Relaxed structures: PdAgCu

In PdAgCu, every Pd atom was replaced by Li, Zn or Pt. Each began in the structure of PdAgCu, and the atoms and the lattice relaxed within its symmetry.

PdAgCu (P3m1), relaxed in PBEsol (our DFT code):
{"group": "P3m1", "cell": {"a": 2.75, "c": 6.526}, "sites": [["Ag", "1c", "2/3", "1/3", 0.6416], ["Cu", "1b", "1/3", "2/3", 0.3126], ["Pd", "1a", 0, 0, 0.9989]]}

PdAgCu (P3m1), relaxed in LDA (Quantum ESPRESSO):
{"group": "P3m1", "cell": {"a": 2.723, "c": 6.446}, "sites": [["Ag", "1c", "2/3", "1/3", 0.6409], ["Cu", "1b", "1/3", "2/3", 0.3131], ["Pd", "1a", 0, 0, 0.999]]}

PdAgCu (P3m1), relaxed in r2SCAN+D3(BJ) (our DFT code):
{"group": "P3m1", "cell": {"a": 2.757, "c": 6.519}, "sites": [["Ag", "1c", "2/3", "1/3", 0.641], ["Cu", "1b", "1/3", "2/3", 0.3124], ["Pd", "1a", 0, 0, 0.9997]]}

PdAgCu (P3m1), relaxed in rMS-RPBEl (VASP):
{"group": "P3m1", "cell": {"a": 2.771, "c": 6.583}, "sites": [["Ag", "1c", "2/3", "1/3", 0.6418], ["Cu", "1b", "1/3", "2/3", 0.3117], ["Pd", "1a", 0, 0, 0.9996]]}

PdAgCu (P3m1), relaxed in HSE06 (our DFT code):
{"group": "P3m1", "cell": {"a": 2.8, "c": 6.612}, "sites": [["Ag", "1c", "2/3", "1/3", 0.6435], ["Cu", "1b", "1/3", "2/3", 0.3106], ["Pd", "1a", 0, 0, 0.999]]}

PdAgCu (P3m1), relaxed in HSEsol+SOC (our DFT code):
{"group": "P3m1", "cell": {"a": 2.759, "c": 6.526}, "sites": [["Ag", "1c", "2/3", "1/3", 0.6429], ["Cu", "1b", "1/3", "2/3", 0.3114], ["Pd", "1a", 0, 0, 0.9987]]}

LiAgCu (P3m1), relaxed in PBEsol (our DFT code):
{"group": "P3m1", "cell": {"a": 2.727, "c": 6.589}, "sites": [["Ag", "1c", "2/3", "1/3", 0.6492], ["Cu", "1b", "1/3", "2/3", 0.3101], ["Li", "1a", 0, 0, 0.9938]]}

LiAgCu (P3m1), relaxed in LDA (Quantum ESPRESSO):
{"group": "P3m1", "cell": {"a": 2.692, "c": 6.449}, "sites": [["Ag", "1c", "2/3", "1/3", 0.6504], ["Cu", "1b", "1/3", "2/3", 0.3087], ["Li", "1a", 0, 0, 0.994]]}

LiAgCu (P3m1), relaxed in r2SCAN+D3(BJ) (our DFT code):
{"group": "P3m1", "cell": {"a": 2.726, "c": 6.542}, "sites": [["Ag", "1c", "2/3", "1/3", 0.6508], ["Cu", "1b", "1/3", "2/3", 0.3076], ["Li", "1a", 0, 0, 0.9947]]}

LiAgCu (P3m1), relaxed in rMS-RPBEl (VASP):
{"group": "P3m1", "cell": {"a": 2.754, "c": 6.671}, "sites": [["Ag", "1c", "2/3", "1/3", 0.6492], ["Cu", "1b", "1/3", "2/3", 0.3113], ["Li", "1a", 0, 0, 0.9926]]}

LiAgCu (P3m1), relaxed in HSE06 (our DFT code) (doubtful: differences from other cells or methods may come from unequal k-meshes, smearings or other settings):
{"group": "P3m1", "cell": {"a": 2.816, "c": 6.564}, "sites": [["Ag", "1c", "2/3", "1/3", 0.6486], ["Cu", "1b", "1/3", "2/3", 0.3097], ["Li", "1a", 0, 0, 0.9948]]}

LiAgCu (P3m1), relaxed in HSEsol+SOC (our DFT code) (doubtful: differences from other cells or methods may come from unequal k-meshes, smearings or other settings):
{"group": "P3m1", "cell": {"a": 2.774, "c": 6.488}, "sites": [["Ag", "1c", "2/3", "1/3", 0.6476], ["Cu", "1b", "1/3", "2/3", 0.311], ["Li", "1a", 0, 0, 0.9945]]}

ZnAgCu (P3m1), relaxed in PBEsol (our DFT code):
{"group": "P3m1", "cell": {"a": 2.754, "c": 6.412}, "sites": [["Ag", "1c", "2/3", "1/3", 0.6473], ["Cu", "1b", "1/3", "2/3", 0.3063], ["Zn", "1a", 0, 0, 0.9996]]}

ZnAgCu (P3m1), relaxed in LDA (Quantum ESPRESSO):
{"group": "P3m1", "cell": {"a": 2.722, "c": 6.317}, "sites": [["Ag", "1c", "2/3", "1/3", 0.6474], ["Cu", "1b", "1/3", "2/3", 0.3059], ["Zn", "1a", 0, 0, 0.9998]]}

ZnAgCu (P3m1), relaxed in r2SCAN+D3(BJ) (our DFT code):
{"group": "P3m1", "cell": {"a": 2.747, "c": 6.426}, "sites": [["Ag", "1c", "2/3", "1/3", 0.647], ["Cu", "1b", "1/3", "2/3", 0.3058], ["Zn", "1a", 0, 0, 0.0003]]}

ZnAgCu (P3m1), relaxed in rMS-RPBEl (VASP):
{"group": "P3m1", "cell": {"a": 2.773, "c": 6.492}, "sites": [["Ag", "1c", "2/3", "1/3", 0.6467], ["Cu", "1b", "1/3", "2/3", 0.3066], ["Zn", "1a", 0, 0, 0.9998]]}

ZnAgCu (P3m1), relaxed in HSE06 (our DFT code):
{"group": "P3m1", "cell": {"a": 2.814, "c": 6.538}, "sites": [["Ag", "1c", "2/3", "1/3", 0.6467], ["Cu", "1b", "1/3", "2/3", 0.3069], ["Zn", "1a", 0, 0, 0.9994]]}

ZnAgCu (P3m1), relaxed in HSEsol+SOC (our DFT code):
{"group": "P3m1", "cell": {"a": 2.772, "c": 6.432}, "sites": [["Ag", "1c", "2/3", "1/3", 0.6469], ["Cu", "1b", "1/3", "2/3", 0.307], ["Zn", "1a", 0, 0, 0.9991]]}

PtAgCu (P3m1), relaxed in r2SCAN (our DFT code):
{"group": "P3m1", "cell": {"a": 2.761, "c": 6.675}, "sites": [["Ag", "1c", "2/3", "1/3", 0.6379], ["Cu", "1b", "1/3", "2/3", 0.314], ["Pt", "1a", 0, 0, 0.0011]]}

PtAgCu (P3m1), relaxed in LDA (Quantum ESPRESSO):
{"group": "P3m1", "cell": {"a": 2.717, "c": 6.546}, "sites": [["Ag", "1c", "2/3", "1/3", 0.638], ["Cu", "1b", "1/3", "2/3", 0.3152], ["Pt", "1a", 0, 0, 0]]}

PtAgCu (P3m1), relaxed in r2SCAN+D3(BJ) (our DFT code):
{"group": "P3m1", "cell": {"a": 2.743, "c": 6.631}, "sites": [["Ag", "1c", "2/3", "1/3", 0.6377], ["Cu", "1b", "1/3", "2/3", 0.3147], ["Pt", "1a", 0, 0, 0.0007]]}

PtAgCu (P3m1), relaxed in rMS-RPBEl (VASP):
{"group": "P3m1", "cell": {"a": 2.746, "c": 6.685}, "sites": [["Ag", "1c", "2/3", "1/3", 0.6392], ["Cu", "1b", "1/3", "2/3", 0.3136], ["Pt", "1a", 0, 0, 0.0003]]}

PtAgCu (P3m1), relaxed in HSE06 (our DFT code):
{"group": "P3m1", "cell": {"a": 2.757, "c": 6.781}, "sites": [["Ag", "1c", "2/3", "1/3", 0.6405], ["Cu", "1b", "1/3", "2/3", 0.3128], ["Pt", "1a", 0, 0, 0.9998]]}

PtAgCu (P3m1), relaxed in HSEsol+SOC (our DFT code):
{"group": "P3m1", "cell": {"a": 2.724, "c": 6.697}, "sites": [["Ag", "1c", "2/3", "1/3", 0.6401], ["Cu", "1b", "1/3", "2/3", 0.3136], ["Pt", "1a", 0, 0, 0.9994]]}

LiAgCu (P3m1), held on the lattice of PdAgCu, relaxed in r2SCAN (our DFT code):
{"group": "P3m1", "cell": {"a": 2.778, "c": 6.56}, "sites": [["Ag", "1c", "2/3", "1/3", 0.6484], ["Cu", "1b", "1/3", "2/3", 0.3096], ["Li", "1a", 0, 0, 0.9951]]}

LiAgCu (P3m1), held on the lattice of PdAgCu, relaxed in PBEsol (our DFT code):
{"group": "P3m1", "cell": {"a": 2.75, "c": 6.526}, "sites": [["Ag", "1c", "2/3", "1/3", 0.6487], ["Cu", "1b", "1/3", "2/3", 0.3105], ["Li", "1a", 0, 0, 0.9939]]}

LiAgCu (P3m1), held on the lattice of PdAgCu, relaxed in LDA (Quantum ESPRESSO):
{"group": "P3m1", "cell": {"a": 2.723, "c": 6.445}, "sites": [["Ag", "1c", "2/3", "1/3", 0.649], ["Cu", "1b", "1/3", "2/3", 0.31], ["Li", "1a", 0, 0, 0.9941]]}

LiAgCu (P3m1), held on the lattice of PdAgCu, relaxed in r2SCAN+D3(BJ) (our DFT code):
{"group": "P3m1", "cell": {"a": 2.756, "c": 6.519}, "sites": [["Ag", "1c", "2/3", "1/3", 0.6498], ["Cu", "1b", "1/3", "2/3", 0.3085], ["Li", "1a", 0, 0, 0.9949]]}

LiAgCu (P3m1), held on the lattice of PdAgCu, relaxed in rMS-RPBEl (VASP):
{"group": "P3m1", "cell": {"a": 2.771, "c": 6.583}, "sites": [["Ag", "1c", "2/3", "1/3", 0.6486], ["Cu", "1b", "1/3", "2/3", 0.3106], ["Li", "1a", 0, 0, 0.9939]]}

LiAgCu (P3m1), held on the lattice of PdAgCu, relaxed in HSE06 (our DFT code):
{"group": "P3m1", "cell": {"a": 2.799, "c": 6.612}, "sites": [["Ag", "1c", "2/3", "1/3", 0.6486], ["Cu", "1b", "1/3", "2/3", 0.3095], ["Li", "1a", 0, 0, 0.995]]}

LiAgCu (P3m1), held on the lattice of PdAgCu, relaxed in HSEsol+SOC (our DFT code):
{"group": "P3m1", "cell": {"a": 2.759, "c": 6.526}, "sites": [["Ag", "1c", "2/3", "1/3", 0.6477], ["Cu", "1b", "1/3", "2/3", 0.3108], ["Li", "1a", 0, 0, 0.9947]]}
